Relaxed structures: C14H8Se2

Hydrostatic pressure was applied to C14H8Se2. The atoms and the lattice relaxed at each pressure.

C14H8Se2 (Pbca), relaxed in HSE06+D3 (VASP):
{"group": "Pbca", "cell": {"a": 6.47, "b": 9.151, "c": 19.254}, "sites": [["C", "8c", 0.0169, 0.742, 0.3075], ["C", "8c", 0.0223, 0.0923, 0.5852], ["C", "8c", 0.073, 0.0034, 0.5277], ["C", "8c", 0.1604, 0.6729, 0.9117], ["C", "8c", 0.1778, 0.7346, 0.352], ["C", "8c", 0.1952, 0.16, 0.9664], ["C", "8c", 0.2388, 0.0748, 0.0226], ["H", "8c", 0.0036, 0.1808, 0.2399], ["H", "8c", 0.0501, 0.2183, 0.9633], ["H", "8c", 0.1268, 0.0662, 0.0643], ["H", "8c", 0.1919, 0.162, 0.3446], ["Se", "8c", 0.1862, 0.1262, 0.6639]]}

C14H8Se2 (Pbca), relaxed in rVV10 (our DFT code):
{"group": "Pbca", "cell": {"a": 6.431, "b": 8.982, "c": 18.736}, "sites": [["C", "8c", 0.0166, 0.7229, 0.3038], ["C", "8c", 0.0224, 0.0972, 0.5875], ["C", "8c", 0.0745, 0.0048, 0.5287], ["C", "8c", 0.1636, 0.6795, 0.9098], ["C", "8c", 0.1803, 0.7208, 0.3499], ["C", "8c", 0.1887, 0.162, 0.9656], ["C", "8c", 0.2335, 0.0734, 0.0235], ["H", "8c", 0.0044, 0.1553, 0.2436], ["H", "8c", 0.0402, 0.2197, 0.962], ["H", "8c", 0.1195, 0.0617, 0.0662], ["H", "8c", 0.1874, 0.1459, 0.3437], ["Se", "8c", 0.1927, 0.1384, 0.6689]]}

C14H8Se2 (Pbca), relaxed in r2SCAN+D3(BJ) (our DFT code):
{"group": "Pbca", "cell": {"a": 6.421, "b": 8.992, "c": 18.795}, "sites": [["C", "8c", 0.0152, 0.7257, 0.3059], ["C", "8c", 0.0232, 0.0979, 0.5864], ["C", "8c", 0.0744, 0.0051, 0.5283], ["C", "8c", 0.1623, 0.6795, 0.911], ["C", "8c", 0.1789, 0.7224, 0.3513], ["C", "8c", 0.1906, 0.162, 0.9663], ["C", "8c", 0.2347, 0.0731, 0.0234], ["H", "8c", 0.0061, 0.1598, 0.2415], ["H", "8c", 0.0432, 0.2197, 0.963], ["H", "8c", 0.1212, 0.0614, 0.0656], ["H", "8c", 0.1895, 0.1483, 0.3447], ["Se", "8c", 0.191, 0.1385, 0.6663]]}

C14H8Se2 (Pbca), relaxed in r2SCAN+rVV10 (our DFT code):
{"group": "Pbca", "cell": {"a": 6.365, "b": 9.024, "c": 18.813}, "sites": [["C", "8c", 0.0166, 0.7274, 0.3058], ["C", "8c", 0.0227, 0.0972, 0.5864], ["C", "8c", 0.0746, 0.0046, 0.5284], ["C", "8c", 0.1638, 0.6791, 0.9112], ["C", "8c", 0.181, 0.7235, 0.3515], ["C", "8c", 0.1886, 0.1626, 0.9668], ["C", "8c", 0.2335, 0.0742, 0.0239], ["H", "8c", 0.0048, 0.1621, 0.2417], ["H", "8c", 0.04, 0.2207, 0.9637], ["H", "8c", 0.1197, 0.0633, 0.0665], ["H", "8c", 0.1864, 0.1492, 0.345], ["Se", "8c", 0.191, 0.1367, 0.6666]]}

C14H8Se2 (Pbca), at 1 GPa, relaxed in HSE06+D3 (VASP):
{"group": "Pbca", "cell": {"a": 6.399, "b": 8.831, "c": 18.459}, "sites": [["C", "8c", 0.0135, 0.7175, 0.3044], ["C", "8c", 0.023, 0.0999, 0.5877], ["C", "8c", 0.0745, 0.0059, 0.5285], ["C", "8c", 0.1636, 0.6814, 0.9096], ["C", "8c", 0.179, 0.7163, 0.3498], ["C", "8c", 0.1881, 0.1613, 0.9653], ["C", "8c", 0.2329, 0.0714, 0.0232], ["H", "8c", 0.0089, 0.1476, 0.2428], ["H", "8c", 0.0392, 0.2186, 0.9617], ["H", "8c", 0.1183, 0.0579, 0.0658], ["H", "8c", 0.1895, 0.1404, 0.3435], ["Se", "8c", 0.1919, 0.144, 0.6679]]}

C14H8Se2 (Pbca), at 1 GPa, relaxed in rVV10 (our DFT code):
{"group": "Pbca", "cell": {"a": 6.343, "b": 8.74, "c": 18.352}, "sites": [["C", "8c", 0.0136, 0.7096, 0.302], ["C", "8c", 0.023, 0.1005, 0.5891], ["C", "8c", 0.0757, 0.0056, 0.5292], ["C", "8c", 0.1662, 0.6842, 0.9082], ["C", "8c", 0.1813, 0.7103, 0.3483], ["C", "8c", 0.1828, 0.1636, 0.9644], ["C", "8c", 0.2286, 0.0729, 0.0235], ["H", "8c", 0.0087, 0.1373, 0.2454], ["H", "8c", 0.0311, 0.221, 0.9602], ["H", "8c", 0.1125, 0.0593, 0.0668], ["H", "8c", 0.1851, 0.1329, 0.3426], ["Se", "8c", 0.198, 0.1467, 0.6711]]}

C14H8Se2 (Pbca), at 1 GPa, relaxed in r2SCAN+D3(BJ) (our DFT code):
{"group": "Pbca", "cell": {"a": 6.314, "b": 8.73, "c": 18.349}, "sites": [["C", "8c", 0.0139, 0.7116, 0.3036], ["C", "8c", 0.0234, 0.1016, 0.5881], ["C", "8c", 0.0758, 0.006, 0.5289], ["C", "8c", 0.1662, 0.6844, 0.9093], ["C", "8c", 0.1819, 0.7115, 0.3494], ["C", "8c", 0.1831, 0.1632, 0.9652], ["C", "8c", 0.2289, 0.0721, 0.0235], ["H", "8c", 0.0087, 0.1405, 0.2437], ["H", "8c", 0.0318, 0.2204, 0.9614], ["H", "8c", 0.1132, 0.0582, 0.0665], ["H", "8c", 0.1846, 0.1349, 0.3433], ["Se", "8c", 0.1956, 0.1475, 0.669]]}

C14H8Se2 (Pbca), at 1 GPa, relaxed in r2SCAN+rVV10 (our DFT code):
{"group": "Pbca", "cell": {"a": 6.293, "b": 8.749, "c": 18.319}, "sites": [["C", "8c", 0.0128, 0.7113, 0.3035], ["C", "8c", 0.0236, 0.1016, 0.5883], ["C", "8c", 0.0759, 0.0058, 0.529], ["C", "8c", 0.166, 0.6848, 0.9093], ["C", "8c", 0.1813, 0.711, 0.3495], ["C", "8c", 0.1827, 0.1641, 0.9654], ["C", "8c", 0.2284, 0.0727, 0.0238], ["H", "8c", 0.0101, 0.1403, 0.244], ["H", "8c", 0.0309, 0.2216, 0.9615], ["H", "8c", 0.1122, 0.0591, 0.067], ["H", "8c", 0.185, 0.1338, 0.3436], ["Se", "8c", 0.1965, 0.147, 0.6693]]}

C14H8Se2 (Pbca), at 2 GPa, relaxed in HSE06+D3 (VASP):
{"group": "Pbca", "cell": {"a": 6.33, "b": 8.647, "c": 18.078}, "sites": [["C", "8c", 0.0106, 0.7059, 0.3026], ["C", "8c", 0.0235, 0.1032, 0.5892], ["C", "8c", 0.0754, 0.0066, 0.529], ["C", "8c", 0.1651, 0.6858, 0.9083], ["C", "8c", 0.1792, 0.7071, 0.3482], ["C", "8c", 0.1837, 0.163, 0.9644], ["C", "8c", 0.229, 0.0708, 0.0233], ["H", "8c", 0.0126, 0.1322, 0.2447], ["H", "8c", 0.0322, 0.2199, 0.9603], ["H", "8c", 0.1125, 0.0554, 0.0665], ["H", "8c", 0.1882, 0.1292, 0.3424], ["Se", "8c", 0.1962, 0.1512, 0.6701]]}

C14H8Se2 (Pbca), at 2 GPa, relaxed in rVV10 (our DFT code):
{"group": "Pbca", "cell": {"a": 6.332, "b": 8.588, "c": 17.88}, "sites": [["C", "8c", 0.0076, 0.6935, 0.301], ["C", "8c", 0.025, 0.1055, 0.5905], ["C", "8c", 0.0767, 0.0073, 0.5296], ["C", "8c", 0.1653, 0.6896, 0.9068], ["C", "8c", 0.178, 0.6986, 0.3473], ["C", "8c", 0.1809, 0.1641, 0.9632], ["C", "8c", 0.226, 0.0701, 0.0232], ["H", "8c", 0.0167, 0.1152, 0.2457], ["H", "8c", 0.0279, 0.2206, 0.9583], ["H", "8c", 0.1082, 0.0531, 0.0668], ["H", "8c", 0.1886, 0.1193, 0.3423], ["Se", "8c", 0.2035, 0.1584, 0.6729]]}

C14H8Se2 (Pbca), at 2 GPa, relaxed in r2SCAN+D3(BJ) (our DFT code):
{"group": "Pbca", "cell": {"a": 6.277, "b": 8.569, "c": 17.934}, "sites": [["C", "8c", 0.0095, 0.6979, 0.3022], ["C", "8c", 0.0246, 0.1057, 0.5896], ["C", "8c", 0.0767, 0.0072, 0.5293], ["C", "8c", 0.1666, 0.6892, 0.908], ["C", "8c", 0.1802, 0.1643, 0.9642], ["C", "8c", 0.1804, 0.7012, 0.3482], ["C", "8c", 0.2258, 0.0705, 0.0235], ["H", "8c", 0.0143, 0.1222, 0.2449], ["H", "8c", 0.027, 0.221, 0.9598], ["H", "8c", 0.1083, 0.0539, 0.0669], ["H", "8c", 0.1858, 0.1225, 0.3428], ["Se", "8c", 0.2003, 0.1567, 0.671]]}

C14H8Se2 (Pbca), at 2 GPa, relaxed in r2SCAN+rVV10 (our DFT code):
{"group": "Pbca", "cell": {"a": 6.247, "b": 8.593, "c": 17.936}, "sites": [["C", "8c", 0.0097, 0.6989, 0.3022], ["C", "8c", 0.0244, 0.1051, 0.5896], ["C", "8c", 0.0768, 0.0069, 0.5294], ["C", "8c", 0.1671, 0.689, 0.9081], ["C", "8c", 0.1791, 0.1649, 0.9645], ["C", "8c", 0.181, 0.7017, 0.3483], ["C", "8c", 0.2251, 0.0713, 0.0239], ["H", "8c", 0.0145, 0.1234, 0.245], ["H", "8c", 0.0252, 0.2218, 0.9602], ["H", "8c", 0.1074, 0.0553, 0.0675], ["H", "8c", 0.1848, 0.1227, 0.3431], ["Se", "8c", 0.2007, 0.1556, 0.6712]]}

C14H8Se2 (Pbca), at 4 GPa, relaxed in HSE06+D3 (VASP):
{"group": "Pbca", "cell": {"a": 6.227, "b": 8.421, "c": 17.512}, "sites": [["C", "8c", 0.0058, 0.6876, 0.3008], ["C", "8c", 0.0253, 0.1085, 0.5912], ["C", "8c", 0.0772, 0.008, 0.5297], ["C", "8c", 0.1673, 0.6923, 0.9065], ["C", "8c", 0.1773, 0.165, 0.9632], ["C", "8c", 0.1791, 0.6928, 0.3468], ["C", "8c", 0.2233, 0.0695, 0.0237], ["H", "8c", 0.0193, 0.1071, 0.2461], ["H", "8c", 0.0224, 0.2216, 0.9584], ["H", "8c", 0.1044, 0.0514, 0.0677], ["H", "8c", 0.1873, 0.1117, 0.3421], ["Se", "8c", 0.2033, 0.1636, 0.673]]}

C14H8Se2 (Pbca), at 4 GPa, relaxed in rVV10 (our DFT code):
{"group": "Pbca", "cell": {"a": 6.265, "b": 8.392, "c": 17.392}, "sites": [["C", "8c", 0.0037, 0.6769, 0.2998], ["C", "8c", 0.0263, 0.1104, 0.5922], ["C", "8c", 0.0779, 0.0087, 0.5301], ["C", "8c", 0.1664, 0.6955, 0.9054], ["C", "8c", 0.1765, 0.1654, 0.962], ["C", "8c", 0.1776, 0.6862, 0.3462], ["C", "8c", 0.222, 0.0684, 0.0233], ["H", "8c", 0.0209, 0.2214, 0.9565], ["H", "8c", 0.0214, 0.0931, 0.2466], ["H", "8c", 0.1023, 0.0482, 0.0674], ["H", "8c", 0.1879, 0.1049, 0.3421], ["Se", "8c", 0.2089, 0.1699, 0.6751]]}

C14H8Se2 (Pbca), at 4 GPa, relaxed in r2SCAN+D3(BJ) (our DFT code):
{"group": "Pbca", "cell": {"a": 6.203, "b": 8.361, "c": 17.429}, "sites": [["C", "8c", 0.005, 0.6814, 0.3006], ["C", "8c", 0.0258, 0.1102, 0.5914], ["C", "8c", 0.0779, 0.0085, 0.5299], ["C", "8c", 0.1678, 0.695, 0.9063], ["C", "8c", 0.1754, 0.1659, 0.9629], ["C", "8c", 0.1796, 0.6885, 0.3469], ["C", "8c", 0.2216, 0.069, 0.0236], ["H", "8c", 0.0195, 0.222, 0.9579], ["H", "8c", 0.0201, 0.1, 0.2462], ["H", "8c", 0.1022, 0.0498, 0.0677], ["H", "8c", 0.1857, 0.1074, 0.3422], ["Se", "8c", 0.2065, 0.1679, 0.6734]]}

C14H8Se2 (Pbca), at 4 GPa, relaxed in r2SCAN+rVV10 (our DFT code):
{"group": "Pbca", "cell": {"a": 6.182, "b": 8.377, "c": 17.428}, "sites": [["C", "8c", 0.0056, 0.6818, 0.3006], ["C", "8c", 0.0257, 0.1101, 0.5915], ["C", "8c", 0.078, 0.0083, 0.53], ["C", "8c", 0.1686, 0.6949, 0.9064], ["C", "8c", 0.1744, 0.1661, 0.9632], ["C", "8c", 0.1806, 0.6888, 0.347], ["C", "8c", 0.221, 0.0694, 0.024], ["H", "8c", 0.0178, 0.2223, 0.9582], ["H", "8c", 0.0197, 0.1002, 0.2463], ["H", "8c", 0.1013, 0.0504, 0.0682], ["H", "8c", 0.1841, 0.1075, 0.3425], ["Se", "8c", 0.2062, 0.1674, 0.6737]]}
